Relaxed structures: Ba2RuFeO6

The Fe and Ru atoms of Ba2RuFeO6 were arranged in different patterns on the sites that they share. All patterns used one cell of 20 atoms with 4 of these sites, and the atoms and the lattice relaxed.

Ba2RuFeO6 (I4/mmm), spin-polarized, relaxed in r2SCAN (VASP):
{"group": "I4/mmm", "cell": {"a": 5.68, "c": 8.037}, "sites": [["Ba", "4d", 0, 0.5, 0.25], ["Fe", "2a", 0, 0, 0], ["O", "4e", 0, 0, 0.2535], ["O", "8h", 0.2466, 0.2466, 0.5], ["Ru", "2b", 0, 0, 0.5]]}

Ba2RuFeO6 (I4/mmm), spin-polarized, relaxed in PBEsol (VASP) (doubtful):
{"group": "I4/mmm", "cell": {"a": 5.617, "c": 7.954}, "sites": [["Ba", "4d", 0, 0.5, 0.25], ["Fe", "2a", 0, 0, 0], ["O", "4e", 0, 0, 0.2547], ["O", "8h", 0.2456, 0.2456, 0.5], ["Ru", "2b", 0, 0, 0.5]]}

Ba2RuFeO6 (P4/mmm), P4/mmm order with 67% unlike pairs, spin-polarized, relaxed in r2SCAN (VASP):
{"group": "P4/mmm", "cell": {"a": 5.708, "c": 3.973}, "sites": [["Ba", "2e", 0, 0.5, 0.5], ["Fe", "1c", 0.5, 0.5, 0], ["O", "1b", 0, 0, 0.5], ["O", "1d", 0.5, 0.5, 0.5], ["O", "4j", 0.2442, 0.2442, 0], ["Ru", "1a", 0, 0, 0]]}

Ba2RuFeO6 (P4/mmm), P4/mmm order with 67% unlike pairs, spin-polarized, relaxed in PBEsol (VASP) (doubtful):
{"group": "P4/mmm", "cell": {"a": 5.643, "c": 3.871}, "sites": [["Ba", "2e", 0, 0.5, 0.5], ["Fe", "1a", 0, 0, 0], ["O", "1b", 0, 0, 0.5], ["O", "1d", 0.5, 0.5, 0.5], ["O", "4j", 0.2522, 0.2522, 0], ["Ru", "1c", 0.5, 0.5, 0]]}

Ba2RuFeO6 (P4/mmm), P4/mmm order with 33% unlike pairs, spin-polarized, relaxed in r2SCAN (VASP):
{"group": "P4/mmm", "cell": {"a": 3.974, "c": 8.168}, "sites": [["Ba", "2g", 0, 0, 0.2411], ["Fe", "1c", 0.5, 0.5, 0], ["O", "2e", 0, 0.5, 0.5], ["O", "2f", 0, 0.5, 0], ["O", "2h", 0.5, 0.5, 0.2605], ["Ru", "1d", 0.5, 0.5, 0.5]]}

Ba2RuFeO6 (P4/mmm), P4/mmm order with 33% unlike pairs, spin-polarized, relaxed in PBEsol (VASP) (doubtful):
{"group": "P4/mmm", "cell": {"a": 3.899, "c": 8.064}, "sites": [["Ba", "2g", 0, 0, 0.2396], ["Fe", "1c", 0.5, 0.5, 0], ["O", "2e", 0, 0.5, 0.5], ["O", "2f", 0, 0.5, 0], ["O", "2h", 0.5, 0.5, 0.2514], ["Ru", "1d", 0.5, 0.5, 0.5]]}
